Relaxed structures: CaLaGaSi

In CaLaGaSi, every Si atom was replaced by Ge, Sn or Pb. Each began in the structure of CaLaGaSi, and the atoms and the lattice relaxed within its symmetry.

CaLaGaSi (Amm2), relaxed in PBEsol (our DFT code):
{"group": "Amm2", "cell": {"a": 4.048, "b": 4.464, "c": 11.091}, "sites": [["Ca", "2a", 0, 0, 0.0005], ["Ga", "2b", 0.5, 0, 0.4319], ["La", "2b", 0.5, 0, 0.7207], ["Si", "2a", 0, 0, 0.293]]}

CaLaGaSi (Amm2), relaxed in vdW-DF3-opt1 (Quantum ESPRESSO):
{"group": "Amm2", "cell": {"a": 4.062, "b": 4.479, "c": 11.072}, "sites": [["Ca", "2a", 0, 0, 0.9999], ["Ga", "2b", 0.5, 0, 0.4334], ["La", "2b", 0.5, 0, 0.7205], ["Si", "2a", 0, 0, 0.2923]]}

CaLaGaSi (Amm2), relaxed in HSE06 (our DFT code):
{"group": "Amm2", "cell": {"a": 4.094, "b": 4.569, "c": 11.16}, "sites": [["Ca", "2a", 0, 0, 0.9998], ["Ga", "2b", 0.5, 0, 0.4311], ["La", "2b", 0.5, 0, 0.7233], ["Si", "2a", 0, 0, 0.2919]]}

CaLaGaGe (Amm2), relaxed in PBEsol (our DFT code):
{"group": "Amm2", "cell": {"a": 4.102, "b": 4.487, "c": 11.117}, "sites": [["Ca", "2a", 0, 0, 0.9995], ["Ga", "2b", 0.5, 0, 0.4355], ["Ge", "2a", 0, 0, 0.2897], ["La", "2b", 0.5, 0, 0.7214]]}

CaLaGaGe (Amm2), relaxed in vdW-DF3-opt1 (Quantum ESPRESSO):
{"group": "Amm2", "cell": {"a": 4.102, "b": 4.489, "c": 11.082}, "sites": [["Ca", "2a", 0, 0, 0.999], ["Ga", "2b", 0.5, 0, 0.4365], ["Ge", "2a", 0, 0, 0.2893], ["La", "2b", 0.5, 0, 0.7213]]}

CaLaGaGe (Amm2), relaxed in HSE06 (our DFT code):
{"group": "Amm2", "cell": {"a": 4.148, "b": 4.589, "c": 11.199}, "sites": [["Ca", "2a", 0, 0, 0.9991], ["Ga", "2b", 0.5, 0, 0.4345], ["Ge", "2a", 0, 0, 0.2889], ["La", "2b", 0.5, 0, 0.7236]]}

CaLaGaSn (Amm2), relaxed in PBEsol (our DFT code):
{"group": "Amm2", "cell": {"a": 4.309, "b": 4.64, "c": 11.352}, "sites": [["Ca", "2a", 0, 0, 0.9972], ["Ga", "2b", 0.5, 0, 0.4421], ["La", "2b", 0.5, 0, 0.7193], ["Sn", "2a", 0, 0, 0.2875]]}

CaLaGaSn (Amm2), relaxed in vdW-DF3-opt1 (Quantum ESPRESSO):
{"group": "Amm2", "cell": {"a": 4.312, "b": 4.643, "c": 11.326}, "sites": [["Ca", "2a", 0, 0, 0.9966], ["Ga", "2b", 0.5, 0, 0.4432], ["La", "2b", 0.5, 0, 0.7193], ["Sn", "2a", 0, 0, 0.287]]}

CaLaGaSn (Amm2), relaxed in HSE06 (our DFT code):
{"group": "Amm2", "cell": {"a": 4.354, "b": 4.744, "c": 11.434}, "sites": [["Ca", "2a", 0, 0, 0.9967], ["Ga", "2b", 0.5, 0, 0.4409], ["La", "2b", 0.5, 0, 0.7215], ["Sn", "2a", 0, 0, 0.2871]]}

CaLaGaPb (Amm2), relaxed in PBEsol (our DFT code):
{"group": "Amm2", "cell": {"a": 4.378, "b": 4.668, "c": 11.419}, "sites": [["Ca", "2a", 0, 0, 0.9957], ["Ga", "2b", 0.5, 0, 0.446], ["La", "2b", 0.5, 0, 0.7199], ["Pb", "2a", 0, 0, 0.2844]]}

CaLaGaPb (Amm2), relaxed in vdW-DF3-opt1 (Quantum ESPRESSO):
{"group": "Amm2", "cell": {"a": 4.381, "b": 4.668, "c": 11.398}, "sites": [["Ca", "2a", 0, 0, 0.9952], ["Ga", "2b", 0.5, 0, 0.447], ["La", "2b", 0.5, 0, 0.7199], ["Pb", "2a", 0, 0, 0.284]]}

CaLaGaPb (Amm2), relaxed in HSE06 (our DFT code):
{"group": "Amm2", "cell": {"a": 4.419, "b": 4.766, "c": 11.5}, "sites": [["Ca", "2a", 0, 0, 0.9954], ["Ga", "2b", 0.5, 0, 0.4445], ["La", "2b", 0.5, 0, 0.7221], ["Pb", "2a", 0, 0, 0.2841]]}

CaLaGaGe (Amm2), held on the lattice of CaLaGaSi, relaxed in r2SCAN (our DFT code):
{"group": "Amm2", "cell": {"a": 4.094, "b": 4.557, "c": 11.152}, "sites": [["Ca", "2a", 0, 0, 0.9982], ["Ga", "2b", 0.5, 0, 0.4354], ["Ge", "2a", 0, 0, 0.2903], ["La", "2b", 0.5, 0, 0.7223]]}

CaLaGaGe (Amm2), held on the lattice of CaLaGaSi, relaxed in PBEsol (our DFT code):
{"group": "Amm2", "cell": {"a": 4.048, "b": 4.464, "c": 11.091}, "sites": [["Ca", "2a", 0, 0, 0], ["Ga", "2b", 0.5, 0, 0.4356], ["Ge", "2a", 0, 0, 0.2899], ["La", "2b", 0.5, 0, 0.7206]]}

CaLaGaGe (Amm2), held on the lattice of CaLaGaSi, relaxed in vdW-DF3-opt1 (Quantum ESPRESSO):
{"group": "Amm2", "cell": {"a": 4.062, "b": 4.479, "c": 11.071}, "sites": [["Ca", "2a", 0, 0, 0.9993], ["Ga", "2b", 0.5, 0, 0.4365], ["Ge", "2a", 0, 0, 0.2894], ["La", "2b", 0.5, 0, 0.7208]]}

CaLaGaGe (Amm2), held on the lattice of CaLaGaSi, relaxed in HSE06 (our DFT code):
{"group": "Amm2", "cell": {"a": 4.094, "b": 4.568, "c": 11.162}, "sites": [["Ca", "2a", 0, 0, 0.9994], ["Ga", "2b", 0.5, 0, 0.4346], ["Ge", "2a", 0, 0, 0.289], ["La", "2b", 0.5, 0, 0.7231]]}
